Relaxed structures: HfZrCN

One point defect at a time was put into HfZrCN: N vacancy; Hf vacancy. The perfect cell has 28 atoms. Its lattice was held, and the atoms relaxed.

A neutral N vacancy in HfZrCN (R3m), 28-atom cell, relaxed in PBEsol (VASP):
{"group": "R3", "cell": {"a": 8.575, "c": 15.886}, "sites": [["C", "3a", 0, 0, 0.6056], ["C", "9b", 0.0472, 0.2385, 0.272], ["C", "9b", 0.1418, 0.7138, 0.6055], ["Hf", "3a", 0, 0, 0.8573], ["Hf", "9b", 0.0457, 0.2374, 0.5239], ["Hf", "9b", 0.1353, 0.714, 0.8596], ["N", "9b", 0.0472, 0.2381, 0.776], ["N", "9b", 0.1421, 0.7136, 0.1087], ["Zr", "3a", 0, 0, 0.3568], ["Zr", "9b", 0.0467, 0.2446, 0.0212], ["Zr", "9b", 0.1418, 0.7128, 0.3568]]}

A neutral Hf vacancy in HfZrCN (R3m), 28-atom cell, relaxed in PBEsol (VASP):
{"group": "R3", "cell": {"a": 8.575, "c": 15.886}, "sites": [["C", "3a", 0, 0, 0.7499], ["C", "9b", 0.0453, 0.2373, 0.415], ["C", "9b", 0.1334, 0.7179, 0.7515], ["Hf", "9b", 0.0497, 0.2429, 0.6675], ["Hf", "9b", 0.1398, 0.7169, 0.0003], ["N", "3a", 0, 0, 0.2497], ["N", "9b", 0.0508, 0.2547, 0.914], ["N", "9b", 0.1397, 0.7106, 0.2527], ["Zr", "3a", 0, 0, 0.4993], ["Zr", "9b", 0.0481, 0.2337, 0.1622], ["Zr", "9b", 0.1481, 0.7152, 0.5036]]}
